Relaxed structures from a DFT study of B on O's site in Y2O3 (Ia-3)

They can include metastable forms and reference structures, such as a clean host or a free molecule. Learned potentials proposed many of the starting structures, and made any amorphous part.

A periodic cell (48 O and 32 Y atoms), relaxed in r2SCAN:
80
Lattice="0 0 -10.6087 0 10.6087 0 10.6087 0 0" pbc="T T T"
O 3.811 1.378 -9.565
O 6.798 3.926 -9.565
O 1.493 6.682 -9.565
O 9.116 9.231 -9.565
O 9.565 1.493 -9.231
O 1.043 3.811 -9.231
O 6.348 6.798 -9.231
O 4.261 9.116 -9.231
O 6.682 1.043 -9.116
O 3.926 4.261 -9.116
O 9.231 6.348 -9.116
O 1.378 9.565 -9.116
Y 5.304 2.652 -8.302
Y 0 7.957 -8.302
Y 2.998 0 -7.957
Y 8.302 0 -7.957
Y 2.307 5.304 -7.957
Y 7.611 5.304 -7.957
Y 0 2.652 -7.611
Y 5.304 7.957 -7.611
O 1.378 1.043 -6.798
O 9.231 4.261 -6.798
O 3.926 6.348 -6.798
O 6.682 9.565 -6.798
O 4.261 1.493 -6.682
O 6.348 3.811 -6.682
O 1.043 6.798 -6.682
O 9.565 9.116 -6.682
O 9.116 1.378 -6.348
O 1.493 3.926 -6.348
O 6.798 6.682 -6.348
O 3.811 9.231 -6.348
Y 0 0 -5.304
Y 5.304 0 -5.304
Y 2.652 2.307 -5.304
Y 7.957 2.998 -5.304
Y 0 5.304 -5.304
Y 5.304 5.304 -5.304
Y 2.652 7.611 -5.304
Y 7.957 8.302 -5.304
O 6.798 1.378 -4.261
O 3.811 3.926 -4.261
O 9.116 6.682 -4.261
O 1.493 9.231 -4.261
O 1.043 1.493 -3.926
O 9.565 3.811 -3.926
O 4.261 6.798 -3.926
O 6.348 9.116 -3.926
O 3.926 1.043 -3.811
O 6.682 4.261 -3.811
O 1.378 6.348 -3.811
O 9.231 9.565 -3.811
Y 5.304 2.652 -2.998
Y 0 7.957 -2.998
Y 2.307 0 -2.652
Y 7.611 0 -2.652
Y 2.998 5.304 -2.652
Y 8.302 5.304 -2.652
Y 0 2.652 -2.307
Y 5.304 7.957 -2.307
O 9.231 1.043 -1.493
O 1.378 4.261 -1.493
O 6.682 6.348 -1.493
O 3.926 9.565 -1.493
O 6.348 1.493 -1.378
O 4.261 3.811 -1.378
O 9.565 6.798 -1.378
O 1.043 9.116 -1.378
O 1.493 1.378 -1.043
O 9.116 3.926 -1.043
O 3.811 6.682 -1.043
O 6.798 9.231 -1.043
Y 0 0 0
Y 5.304 0 0
Y 7.957 2.307 0
Y 2.652 2.998 0
Y 0 5.304 0
Y 5.304 5.304 0
Y 7.957 7.611 0
Y 2.652 8.302 0

A periodic cell (1 B, 47 O and 32 Y atoms, charge -3), relaxed in r2SCAN:
80
Lattice="0 0 -10.6087 0 10.6087 0 10.6087 0 0" pbc="T T T"
Y 0.008 0.007 -10.605
Y 7.945 2.304 -10.59
Y 2.623 3.008 -10.587
Y 10.578 5.328 -10.58
Y 7.942 7.622 -10.594
O 3.832 1.38 -9.59
O 1.474 6.708 -9.595
O 9.127 9.211 -9.589
O 6.78 3.925 -9.532
O 4.287 9.072 -9.274
O 9.555 1.503 -9.23
O 1.009 3.83 -9.229
O 6.351 6.766 -9.217
O 6.665 1.023 -9.144
O 3.935 4.259 -9.115
O 9.215 6.36 -9.074
O 1.4 9.52 -9.149
Y 5.322 2.636 -8.293
Y 0.011 7.952 -8.279
Y 2.32 5.351 -7.994
Y 3.038 10.578 -7.992
Y 8.28 10.578 -7.986
Y 7.643 5.267 -7.912
Y 0.024 2.623 -7.569
Y 5.31 7.933 -7.616
O 1.405 0.998 -7.031
O 4.362 1.382 -6.751
O 3.954 6.335 -6.809
O 6.676 9.522 -6.822
O 6.394 3.772 -6.658
O 9.269 4.25 -6.72
O 1.06 6.786 -6.668
O 9.515 9.07 -6.736
O 9.001 1.339 -6.466
O 1.607 3.986 -6.499
O 6.816 6.66 -6.359
O 3.821 9.187 -6.356
Y 2.683 2.364 -5.405
Y 0.024 0.071 -5.334
Y 5.339 5.278 -5.301
Y 2.645 7.593 -5.299
Y 7.999 8.272 -5.316
Y 5.32 10.579 -5.308
Y 8.072 2.943 -5.218
Y 0.125 5.086 -5.169
O 6.819 1.355 -4.257
O 3.912 3.932 -4.298
O 9.159 6.676 -4.273
O 1.492 9.198 -4.288
B 0.887 1.819 -4.11
O 4.27 6.772 -3.929
O 6.361 9.077 -3.931
O 4.013 0.995 -3.825
O 9.406 3.963 -3.764
O 6.668 4.271 -3.782
O 1.41 6.34 -3.785
O 9.205 9.5 -3.831
Y 5.307 2.628 -3.023
Y 0.014 7.971 -3.03
Y 2.228 0.143 -2.764
Y 7.671 0.001 -2.672
Y 2.973 5.191 -2.689
Y 8.257 5.382 -2.634
Y 5.264 7.967 -2.321
Y 10.563 2.711 -2.208
O 6.627 6.39 -1.464
O 3.917 9.57 -1.513
O 9.168 1.027 -1.393
O 6.342 1.493 -1.387
O 4.269 3.779 -1.372
O 1.378 4.354 -1.376
O 9.545 6.852 -1.361
O 1.022 9.141 -1.404
O 3.786 6.653 -1.053
O 6.8 9.234 -1.05
O 1.465 1.404 -0.944
O 9 4.023 -0.946
Y 5.287 0.002 -0.053
Y 2.631 8.315 -0.068
Y 5.291 5.298 -0.005

A periodic cell (1 B, 47 O and 32 Y atoms, charge -1), relaxed in r2SCAN:
80
Lattice="0 0 -10.6087 0 10.6087 0 10.6087 0 0" pbc="T T T"
Y 7.949 2.284 -10.574
Y 2.672 3.008 -10.589
Y 10.607 5.314 -10.568
Y 2.656 8.282 -10.601
Y 0.003 10.569 -10.575
O 3.798 1.371 -9.561
O 1.47 6.713 -9.591
O 9.147 9.184 -9.603
O 6.809 3.913 -9.546
O 9.589 1.474 -9.246
O 1.045 3.803 -9.247
O 3.971 4.261 -9.151
O 6.358 6.788 -9.245
O 4.26 9.11 -9.235
O 6.647 1.026 -9.142
O 9.23 6.356 -9.094
O 1.388 9.551 -9.094
Y 5.312 2.646 -8.275
Y 0.003 7.949 -8.258
Y 2.387 5.37 -8.028
Y 8.233 10.532 -8.024
Y 2.99 0.006 -7.925
Y 7.63 5.282 -7.929
Y 5.31 7.947 -7.62
Y 0.004 2.644 -7.54
O 9.261 4.289 -6.783
O 3.962 6.368 -6.788
O 6.647 9.538 -6.793
O 1.37 1.002 -6.748
O 4.258 1.491 -6.687
O 6.373 3.793 -6.677
O 1.094 6.804 -6.681
O 9.515 9.104 -6.687
O 8.906 1.293 -6.562
O 1.721 4 -6.563
O 6.806 6.67 -6.357
O 3.812 9.229 -6.349
Y 5.281 0.01 -5.31
Y 10.446 0.127 -5.315
Y 2.559 2.435 -5.309
Y 8.075 2.892 -5.289
Y 0.164 5.15 -5.293
Y 5.347 5.285 -5.303
Y 2.657 7.634 -5.306
Y 7.96 8.266 -5.299
B 0.004 2.646 -4.494
O 6.769 1.358 -4.255
O 3.858 3.938 -4.276
O 9.147 6.634 -4.274
O 1.466 9.333 -4.26
O 4.274 6.792 -3.924
O 6.334 9.112 -3.922
O 3.842 1.064 -3.819
O 9.659 3.739 -3.836
O 6.732 4.234 -3.807
O 1.416 6.381 -3.809
O 9.195 9.519 -3.813
Y 5.306 2.646 -3.021
Y 10.605 7.95 -3.032
Y 7.63 0.005 -2.657
Y 2.988 5.273 -2.661
Y 8.335 5.29 -2.669
Y 2.354 10.542 -2.617
Y 5.325 7.932 -2.314
Y 10.605 2.649 -2.068
O 6.713 6.331 -1.525
O 3.93 9.542 -1.509
O 9.204 0.992 -1.401
O 6.336 1.487 -1.383
O 4.276 3.801 -1.391
O 1.404 4.312 -1.405
O 9.578 6.797 -1.389
O 1.066 9.086 -1.376
O 1.523 1.35 -1.079
O 9.075 3.945 -0.993
O 3.833 6.667 -1.033
O 6.795 9.221 -1.032
Y 5.292 0.001 -0.009
Y 5.347 5.282 -0.023
Y 7.974 7.591 -0.015

A periodic cell (1 B, 47 O and 32 Y atoms, charge +1), relaxed in r2SCAN:
80
Lattice="0 0 -10.6087 0 10.6087 0 10.6087 0 0" pbc="T T T"
Y 5.265 0.023 -10.584
Y 7.943 2.362 -10.599
Y 0.006 5.311 -10.598
Y 0.092 10.606 -10.537
O 3.808 1.406 -9.568
O 6.842 3.936 -9.589
O 1.485 6.715 -9.57
O 9.14 9.259 -9.561
O 9.575 1.524 -9.303
O 1.063 3.84 -9.24
O 6.366 6.804 -9.241
O 4.266 9.134 -9.237
O 6.697 1.069 -9.13
O 3.958 4.288 -9.133
O 9.24 6.376 -9.113
O 1.393 9.586 -9.089
Y 5.323 2.683 -8.308
Y 0.01 7.96 -8.284
Y 3.026 0.025 -7.955
Y 8.306 0.027 -7.967
Y 2.344 5.347 -7.985
Y 7.641 5.319 -7.966
Y 0.027 2.695 -7.636
Y 5.321 7.972 -7.64
O 1.426 1.105 -6.8
O 9.26 4.279 -6.803
O 3.965 6.372 -6.812
O 6.708 9.569 -6.819
O 4.334 1.471 -6.73
O 6.382 3.837 -6.699
O 1.068 6.821 -6.684
O 9.588 9.149 -6.622
O 9.152 1.392 -6.378
O 1.533 3.975 -6.415
O 6.855 6.718 -6.364
O 3.824 9.238 -6.367
Y 0.101 0.055 -5.387
Y 2.765 2.456 -5.39
Y 5.287 0.015 -5.347
Y 7.983 3.005 -5.311
Y 0.049 5.293 -5.309
Y 5.356 5.344 -5.316
Y 2.68 7.628 -5.321
Y 7.95 8.288 -5.345
O 6.783 1.389 -4.287
O 3.908 3.974 -4.301
O 1.492 9.255 -4.295
O 9.167 6.778 -4.242
O 9.554 3.862 -3.932
O 4.278 6.812 -3.938
O 6.369 9.087 -3.948
O 3.953 1.047 -3.843
O 6.716 4.284 -3.826
O 1.416 6.356 -3.814
O 9.294 9.783 -3.519
Y 5.303 2.693 -3.029
Y 0.096 7.897 -2.961
B 9.979 0.235 -2.866
Y 2.281 0.064 -2.684
Y 3.019 5.283 -2.68
Y 8.321 5.324 -2.661
Y 7.32 10.596 -2.643
Y 0.135 2.756 -2.397
Y 5.271 7.936 -2.301
O 9.3 0.799 -1.768
O 1.405 4.335 -1.461
O 6.7 6.365 -1.502
O 3.915 9.602 -1.514
O 6.364 1.527 -1.372
O 4.29 3.823 -1.392
O 9.583 6.8 -1.375
O 1.054 9.105 -1.345
O 9.159 3.873 -1.088
O 1.473 1.429 -1.038
O 3.818 6.689 -1.045
O 6.732 9.229 -1.011
Y 2.667 3.031 -0.007
Y 5.321 5.322 -0.017
Y 7.968 7.636 -0.004
Y 2.668 8.305 -0.008

A periodic cell (1 B, 47 O and 32 Y atoms, charge +3), relaxed in r2SCAN:
80
Lattice="0 0 -10.6087 0 10.6087 0 10.6087 0 0" pbc="T T T"
Y 5.287 0.001 -10.566
Y 7.913 2.354 -10.573
Y 0.019 5.316 -10.573
Y 5.317 5.317 -10.606
Y 7.971 7.615 -10.602
Y 2.675 8.28 -10.587
Y 0.082 10.598 -10.539
O 3.804 1.383 -9.566
O 6.833 3.929 -9.578
O 1.492 6.696 -9.565
O 9.145 9.253 -9.577
O 9.571 1.513 -9.312
O 1.064 3.81 -9.233
O 6.363 6.799 -9.233
O 4.254 9.126 -9.225
O 6.69 1.063 -9.126
O 3.946 4.271 -9.119
O 9.239 6.345 -9.111
O 1.377 9.595 -9.077
Y 5.327 2.685 -8.32
Y 10.606 7.931 -8.308
Y 3.018 0.001 -7.966
Y 8.28 0.003 -7.984
Y 2.333 5.328 -7.968
Y 7.627 5.308 -7.954
Y 0.007 2.683 -7.622
Y 5.3 7.949 -7.636
O 9.239 4.25 -6.797
O 3.953 6.348 -6.796
O 6.668 9.574 -6.805
O 1.436 1.097 -6.693
O 4.316 1.509 -6.719
O 6.369 3.811 -6.681
O 1.063 6.827 -6.69
O 9.541 9.08 -6.654
O 9.157 1.341 -6.38
O 1.498 3.955 -6.358
O 6.829 6.702 -6.355
O 3.8 9.24 -6.361
Y 2.835 2.43 -5.466
Y 0.071 10.516 -5.486
Y 7.904 8.267 -5.351
Y 7.977 2.966 -5.307
Y 0.006 5.347 -5.344
Y 5.349 5.328 -5.306
Y 2.684 7.606 -5.314
Y 5.275 10.591 -5.339
O 6.714 1.372 -4.27
O 3.855 3.97 -4.28
O 1.495 9.244 -4.267
O 9.139 6.777 -4.232
O 3.755 1.123 -3.872
O 9.649 3.823 -3.947
O 4.29 6.813 -3.926
O 6.359 9.104 -3.937
O 6.727 4.25 -3.818
O 1.4 6.341 -3.813
O 9.356 9.834 -3.569
B 9.972 0.348 -2.999
Y 5.288 2.7 -3.011
Y 0.081 7.876 -2.95
Y 3.037 5.333 -2.653
Y 8.312 5.321 -2.664
Y 2.351 10.54 -2.609
Y 7.343 10.591 -2.635
Y 0.044 2.814 -2.281
Y 5.307 7.914 -2.288
O 9.368 0.833 -1.837
O 1.411 4.316 -1.489
O 6.712 6.34 -1.495
O 3.942 9.57 -1.497
O 6.365 1.509 -1.373
O 4.279 3.828 -1.388
O 9.588 6.77 -1.37
O 1.059 9.108 -1.349
O 1.498 1.413 -1.129
O 9.158 3.849 -1.076
O 3.832 6.695 -1.031
O 6.758 9.222 -1.014
Y 2.682 3.012 -0.003

A periodic cell (1 B, 47 O and 32 Y atoms, charge -2, atomic moments summing to 0.7 μB), relaxed in r2SCAN:
80
Lattice="0 0 -10.6087 0 10.6087 0 10.6087 0 0" pbc="T T T"
Y 7.942 2.302 -10.595
Y 2.629 3.004 -10.602
Y 10.585 5.333 -10.589
Y 7.941 7.622 -10.596
O 3.818 1.376 -9.585
O 1.478 6.706 -9.585
O 9.124 9.219 -9.583
O 6.782 3.927 -9.543
O 4.277 9.087 -9.26
O 9.563 1.499 -9.238
O 1.015 3.824 -9.24
O 6.347 6.771 -9.22
O 6.672 1.027 -9.138
O 3.927 4.255 -9.117
O 9.216 6.357 -9.082
O 1.391 9.545 -9.133
Y 5.318 2.639 -8.304
Y 0.007 7.952 -8.287
Y 2.311 5.334 -7.985
Y 3.023 10.585 -7.977
Y 8.289 10.589 -7.978
Y 7.633 5.275 -7.925
Y 0.016 2.633 -7.607
Y 5.308 7.938 -7.617
O 1.401 1.029 -6.929
O 3.947 6.332 -6.81
O 6.682 9.531 -6.82
O 4.353 1.403 -6.741
O 6.379 3.778 -6.666
O 9.264 4.242 -6.743
O 1.048 6.783 -6.67
O 9.529 9.077 -6.724
O 1.569 3.96 -6.47
O 9.056 1.351 -6.44
O 6.812 6.664 -6.357
O 3.819 9.196 -6.354
Y 2.73 2.362 -5.389
Y 0.019 0.01 -5.335
Y 5.335 5.289 -5.302
Y 2.65 7.586 -5.304
Y 7.989 8.276 -5.316
Y 5.326 10.582 -5.306
Y 8.03 2.959 -5.244
Y 0.09 5.151 -5.204
O 6.825 1.357 -4.258
O 3.89 3.93 -4.295
O 9.151 6.68 -4.276
O 1.496 9.18 -4.279
B 0.922 1.76 -4.049
O 4.269 6.777 -3.929
O 6.362 9.081 -3.931
O 4.016 1.008 -3.82
O 9.417 3.947 -3.812
O 6.664 4.271 -3.791
O 1.403 6.333 -3.794
O 9.217 9.509 -3.831
Y 5.316 2.633 -3.013
Y 0.011 7.959 -3.02
Y 2.268 0.082 -2.736
Y 2.982 5.225 -2.676
Y 7.662 10.606 -2.667
Y 8.261 5.37 -2.644
Y 5.274 7.964 -2.317
Y 10.543 2.727 -2.223
O 6.636 6.38 -1.469
O 3.92 9.569 -1.511
O 9.174 1.035 -1.41
O 6.343 1.492 -1.385
O 4.263 3.785 -1.377
O 1.374 4.345 -1.401
O 9.543 6.842 -1.365
O 1.03 9.13 -1.397
O 1.47 1.401 -0.999
O 9.022 4.004 -0.973
O 3.788 6.662 -1.05
O 6.798 9.233 -1.048
Y 0.003 0.003 -0.012
Y 5.292 0.001 -0.04
Y 5.288 5.301 -0.003
Y 2.636 8.313 -0.047

A periodic cell (1 B, 47 O and 32 Y atoms, atomic moments summing to 0.6 μB), relaxed in r2SCAN:
80
Lattice="0 0 -10.6087 0 10.6087 0 10.6087 0 0" pbc="T T T"
Y 7.943 2.284 -10.574
Y 2.683 3.006 -10.582
Y 0.005 5.322 -10.561
Y 2.661 8.279 -10.597
Y 0.006 10.567 -10.573
O 3.806 1.372 -9.555
O 1.479 6.707 -9.576
O 9.147 9.185 -9.599
O 6.808 3.913 -9.548
O 9.584 1.476 -9.244
O 1.05 3.803 -9.235
O 6.358 6.791 -9.247
O 4.26 9.11 -9.233
O 6.651 1.028 -9.138
O 3.967 4.26 -9.142
O 9.232 6.356 -9.097
O 1.389 9.553 -9.098
Y 5.31 2.645 -8.287
Y 0.004 7.958 -8.274
Y 2.381 5.351 -8.016
Y 8.236 10.539 -8.024
Y 7.621 5.298 -7.947
Y 2.992 10.608 -7.935
Y 5.308 7.949 -7.62
Y 10.606 2.643 -7.533
O 9.245 4.294 -6.782
O 3.954 6.367 -6.784
O 6.655 9.536 -6.789
O 1.376 1.003 -6.749
O 4.251 1.504 -6.677
O 6.365 3.795 -6.679
O 1.076 6.811 -6.677
O 9.534 9.108 -6.679
O 8.903 1.292 -6.535
O 1.679 4.011 -6.505
O 6.803 6.671 -6.355
O 3.814 9.233 -6.349
Y 7.993 2.918 -5.35
Y 0.12 5.257 -5.354
Y 5.287 0.001 -5.306
Y 10.469 0.087 -5.336
Y 2.613 2.402 -5.334
Y 5.334 5.299 -5.3
Y 2.664 7.64 -5.301
Y 7.952 8.273 -5.301
B 10.589 2.646 -4.516
O 6.777 1.362 -4.259
O 3.849 3.937 -4.268
O 9.152 6.616 -4.28
O 1.469 9.326 -4.262
O 9.721 3.647 -3.86
O 4.27 6.794 -3.921
O 6.337 9.112 -3.921
O 3.845 1.064 -3.822
O 6.75 4.228 -3.818
O 1.405 6.367 -3.819
O 9.202 9.531 -3.814
Y 5.306 2.646 -3.014
Y 0.001 7.955 -3.021
Y 2.996 5.288 -2.652
Y 8.323 5.298 -2.648
Y 2.361 10.536 -2.611
Y 7.617 10.606 -2.649
Y 5.325 7.935 -2.312
Y 0.012 2.644 -2.025
O 6.716 6.325 -1.528
O 3.934 9.541 -1.504
O 9.215 1.001 -1.421
O 6.337 1.483 -1.383
O 4.278 3.805 -1.388
O 1.402 4.297 -1.416
O 9.577 6.794 -1.39
O 1.067 9.082 -1.375
O 1.536 1.342 -1.064
O 9.081 3.947 -1.001
O 3.835 6.668 -1.036
O 6.796 9.219 -1.036
Y 5.342 5.283 -0.018
Y 7.972 7.595 -0.013
Y 5.294 10.605 -0.004

A periodic cell (1 B, 47 O and 32 Y atoms, charge +2, atomic moments summing to 0.5 μB), relaxed in r2SCAN:
80
Lattice="0 0 -10.6087 0 10.6087 0 10.6087 0 0" pbc="T T T"
Y 5.277 0.018 -10.575
Y 7.936 2.362 -10.591
Y 0.017 5.314 -10.591
Y 2.671 8.301 -10.608
Y 0.087 -0.001 -10.537
O 3.807 1.4 -9.565
O 6.842 3.936 -9.589
O 1.49 6.713 -9.571
O 9.145 9.26 -9.566
O 9.578 1.526 -9.305
O 1.07 3.83 -9.238
O 6.366 6.806 -9.24
O 4.259 9.135 -9.233
O 6.696 1.072 -9.129
O 3.957 4.283 -9.125
O 9.242 6.366 -9.116
O 1.388 9.597 -9.086
Y 5.326 2.684 -8.31
Y 0.007 7.951 -8.297
Y 3.023 0.023 -7.955
Y 8.297 0.022 -7.977
Y 2.342 5.346 -7.98
Y 7.635 5.319 -7.964
Y 0.022 2.697 -7.631
Y 5.314 7.97 -7.641
O 1.426 1.103 -6.751
O 9.254 4.274 -6.807
O 3.962 6.368 -6.806
O 6.694 9.577 -6.816
O 4.304 1.513 -6.711
O 6.376 3.833 -6.694
O 1.069 6.83 -6.689
O 9.574 9.127 -6.631
O 9.159 1.377 -6.379
O 1.524 3.971 -6.389
O 6.846 6.718 -6.363
O 3.817 9.247 -6.366
Y 2.766 2.435 -5.378
Y 0.08 10.604 -5.427
Y 5.284 0.015 -5.35
Y 7.981 2.995 -5.314
Y 0.033 5.326 -5.331
Y 5.358 5.344 -5.312
Y 2.686 7.626 -5.319
Y 7.929 8.284 -5.348
O 6.76 1.386 -4.281
O 3.889 3.976 -4.294
O 1.5 9.264 -4.279
O 9.158 6.781 -4.241
O 9.597 3.849 -3.953
O 3.892 1.076 -3.851
O 4.285 6.817 -3.935
O 6.361 9.102 -3.947
O 6.726 4.275 -3.824
O 1.412 6.354 -3.817
O 9.317 9.8 -3.535
Y 5.306 2.701 -3.021
Y 0.092 7.891 -2.957
B 9.966 0.293 -2.929
Y 3.031 5.31 -2.668
Y 8.325 5.322 -2.666
Y 2.322 0.015 -2.646
Y 7.33 10.596 -2.638
Y 0.113 2.777 -2.372
Y 5.289 7.929 -2.296
O 9.328 0.818 -1.795
O 1.413 4.329 -1.475
O 6.711 6.355 -1.5
O 3.923 9.595 -1.511
O 6.367 1.523 -1.372
O 4.289 3.829 -1.393
O 9.59 6.788 -1.375
O 1.058 9.126 -1.357
O 1.487 1.425 -1.078
O 9.18 3.853 -1.1
O 3.826 6.696 -1.04
O 6.741 9.228 -1.012
Y 2.679 3.028 -0.007
Y 5.322 5.323 -0.009
Y 7.972 7.631 -0.002

A periodic cell (1 B, 47 O and 32 Y atoms, charge +5), relaxed in r2SCAN:
80
Lattice="0 0 -10.6087 0 10.6087 0 10.6087 0 0" pbc="T T T"
Y 5.346 0.01 -10.557
Y 7.93 2.334 -10.583
Y 5.288 5.353 -10.586
Y 10.602 5.381 -10.572
Y 7.947 7.646 -10.594
Y 2.653 8.282 -10.536
O 3.777 1.404 -9.617
O 6.804 3.975 -9.578
O 9.109 9.266 -9.56
O 1.472 6.734 -9.519
O 9.56 1.505 -9.225
O 1.008 3.846 -9.23
O 6.333 6.841 -9.216
O 6.683 1.079 -9.11
O 3.894 4.301 -9.104
O 9.22 6.389 -9.095
O 4.211 9.158 -9.108
O 1.338 9.664 -9.081
Y 5.328 2.722 -8.361
Y 10.581 7.97 -8.276
Y 2.999 0.052 -8.063
Y 8.248 0.006 -8.005
Y 2.282 5.339 -7.974
Y 7.605 5.332 -7.966
Y 10.482 2.786 -7.665
Y 5.333 7.906 -7.652
O 4.325 1.539 -6.774
O 9.197 4.282 -6.789
O 3.9 6.415 -6.765
O 6.603 9.556 -6.811
O 6.318 3.835 -6.669
O 1.013 6.783 -6.651
O 9.468 9.1 -6.658
O 9.14 1.396 -6.361
O 1.448 3.846 -6.395
O 6.772 6.684 -6.346
O 1.705 0.632 -6.118
O 3.448 9.506 -6.039
Y 2.908 2.531 -5.517
Y 5.402 0.04 -5.358
Y 7.919 3.016 -5.308
Y 5.337 5.349 -5.289
Y 10.575 5.318 -5.283
Y 2.63 7.504 -5.277
Y 7.877 8.239 -5.267
Y 10.324 10.502 -5.346
B 2.537 10.357 -5.226
O 1.627 9.502 -4.387
O 3.338 0.643 -4.297
O 6.666 1.438 -4.232
O 3.879 3.879 -4.178
O 9.103 6.67 -4.236
O 9.637 3.706 -3.943
O 4.251 6.789 -3.907
O 6.314 9.165 -3.936
O 6.729 4.303 -3.794
O 1.356 6.415 -3.796
O 9.218 9.556 -3.758
Y 5.427 2.832 -2.881
Y 10.555 7.928 -2.928
Y 7.568 0.024 -2.609
Y 2.985 5.356 -2.594
Y 8.291 5.352 -2.614
Y 2.376 10.515 -2.401
Y 5.317 7.958 -2.295
Y 10.501 2.796 -2.162
O 9.205 1.092 -1.501
O 1.353 4.331 -1.469
O 6.68 6.363 -1.486
O 6.317 1.51 -1.351
O 9.55 6.839 -1.367
O 1.068 9.102 -1.373
O 3.965 9.582 -1.413
O 4.249 3.876 -1.349
O 1.468 1.443 -1.202
O 9.106 3.971 -1.008
O 3.803 6.73 -1.018
O 6.795 9.254 -1.035
Y 10.551 0.015 -0.002
Y 2.638 3.051 -0.003

A periodic cell (1 B, 47 O and 32 Y atoms, charge +4, atomic moments summing to 0.5 μB), relaxed in r2SCAN:
80
Lattice="0 0 -10.6087 0 10.6087 0 10.6087 0 0" pbc="T T T"
Y 5.337 0.024 -10.57
Y 10.546 0.026 -10.601
Y 7.936 2.348 -10.594
Y 2.636 3.057 -10.598
Y 5.286 5.364 -10.587
Y 10.596 5.376 -10.59
Y 7.938 7.652 -10.593
Y 2.639 8.307 -10.563
O 3.795 1.417 -9.603
O 6.798 3.983 -9.573
O 1.47 6.744 -9.53
O 9.099 9.263 -9.546
O 9.55 1.517 -9.217
O 1.003 3.862 -9.23
O 6.325 6.851 -9.21
O 6.679 1.086 -9.103
O 3.897 4.312 -9.105
O 9.217 6.392 -9.098
O 4.22 9.155 -9.134
O 1.342 9.659 -9.088
Y 5.312 2.723 -8.336
Y 10.58 7.982 -8.265
Y 3.011 0.049 -8.066
Y 8.261 0.012 -7.989
Y 2.279 5.338 -7.981
Y 7.595 5.347 -7.964
Y 10.473 2.803 -7.67
Y 5.321 7.919 -7.639
O 9.195 4.297 -6.79
O 3.904 6.395 -6.775
O 6.613 9.56 -6.823
O 4.281 1.562 -6.738
O 6.34 3.836 -6.669
O 1.01 6.768 -6.656
O 9.503 9.145 -6.634
O 9.147 1.417 -6.36
O 1.446 3.841 -6.408
O 6.768 6.694 -6.339
O 1.746 0.524 -6.165
O 3.499 9.43 -6.086
Y 5.414 0.057 -5.368
Y 2.777 2.469 -5.401
Y 7.931 3.031 -5.293
Y 5.329 5.33 -5.298
Y 10.572 5.309 -5.272
Y 2.632 7.47 -5.28
Y 7.904 8.261 -5.277
B 2.582 10.269 -5.255
Y 10.371 10.583 -5.27
O 1.663 9.427 -4.414
O 3.409 0.521 -4.323
O 6.688 1.442 -4.228
O 3.875 3.86 -4.187
O 9.11 6.686 -4.244
O 9.562 3.797 -3.913
O 4.255 6.769 -3.909
O 6.328 9.17 -3.941
O 6.706 4.314 -3.787
O 1.359 6.387 -3.791
O 9.222 9.546 -3.749
Y 5.427 2.83 -2.889
Y 10.563 7.928 -2.941
Y 7.58 0.024 -2.607
Y 2.989 5.338 -2.594
Y 8.293 5.35 -2.617
Y 2.306 10.588 -2.441
Y 5.297 7.978 -2.306
Y 10.55 2.744 -2.235
O 9.203 1.093 -1.49
O 1.358 4.316 -1.469
O 6.667 6.382 -1.485
O 6.322 1.518 -1.356
O 9.547 6.849 -1.371
O 1.05 9.127 -1.392
O 3.929 9.627 -1.444
O 4.256 3.872 -1.348
O 1.455 1.433 -1.064
O 9.118 3.965 -1.025
O 3.793 6.74 -1.026
O 6.783 9.26 -1.038

A periodic cell (1 B, 47 O and 32 Y atoms, charge +5), relaxed in r2SCAN:
80
Lattice="0 0 -10.6087 0 10.6087 0 10.6087 0 0" pbc="T T T"
Y 7.894 2.337 -10.563
Y 2.712 3.048 -10.567
Y 0.002 5.243 -10.55
Y 5.343 5.273 -10.607
Y 7.948 7.589 -10.58
Y 5.34 10.582 -10.556
Y 0.033 0.04 -10.49
Y 2.817 8.179 -10.472
O 3.824 1.355 -9.58
O 6.83 3.901 -9.563
O 1.498 6.646 -9.577
O 9.152 9.23 -9.582
O 9.545 1.497 -9.292
O 1.069 3.796 -9.212
O 6.354 6.78 -9.218
O 4.291 9.088 -9.169
O 1.426 9.521 -9.223
O 6.674 1.032 -9.12
O 3.964 4.266 -9.091
O 9.243 6.327 -9.103
Y 5.319 2.653 -8.292
Y 0.008 7.902 -8.325
Y 2.323 5.271 -7.964
Y 3.004 10.604 -7.979
Y 8.23 10.559 -8.018
Y 7.632 5.281 -7.95
Y 10.604 2.691 -7.648
Y 5.344 7.907 -7.609
O 1.385 1.048 -6.758
O 9.254 4.248 -6.789
O 3.961 6.305 -6.789
O 6.659 9.53 -6.794
O 4.271 1.472 -6.699
O 6.377 3.779 -6.676
O 1.079 6.796 -6.69
O 9.545 9.053 -6.673
O 9.091 1.342 -6.426
O 1.494 3.91 -6.335
O 6.827 6.661 -6.344
O 3.697 9.236 -6.266
Y 10.495 0.031 -5.569
Y 2.776 2.348 -5.414
Y 2.784 7.457 -5.394
Y 7.962 2.963 -5.316
Y 0.005 5.299 -5.346
Y 5.369 5.256 -5.294
Y 7.915 8.221 -5.341
Y 5.306 10.573 -5.32
O 6.771 1.337 -4.276
O 3.834 3.915 -4.278
O 9.093 6.669 -4.214
O 9.657 3.767 -3.951
O 4.321 6.764 -3.936
O 6.402 9.089 -3.93
O 3.838 1.078 -3.838
O 6.724 4.202 -3.816
O 1.431 6.494 -3.818
O 9.495 9.682 -3.655
O 0.626 0.807 -3.582
Y 5.329 2.661 -3.004
Y 10.508 7.698 -2.907
B 10.343 10.519 -2.746
Y 7.49 10.572 -2.66
Y 8.271 5.217 -2.634
Y 3.045 5.301 -2.648
Y 2.516 0.203 -2.38
Y 0.044 2.751 -2.289
Y 5.342 7.888 -2.301
O 0.634 9.589 -1.941
O 9.498 0.722 -1.841
O 1.395 4.305 -1.513
O 6.72 6.313 -1.487
O 6.403 1.449 -1.387
O 4.291 3.791 -1.392
O 3.869 9.476 -1.407
O 9.571 6.703 -1.324
O 9.151 3.792 -1.074
O 1.525 1.463 -0.961
O 3.863 6.645 -1.035
O 6.778 9.201 -1.038
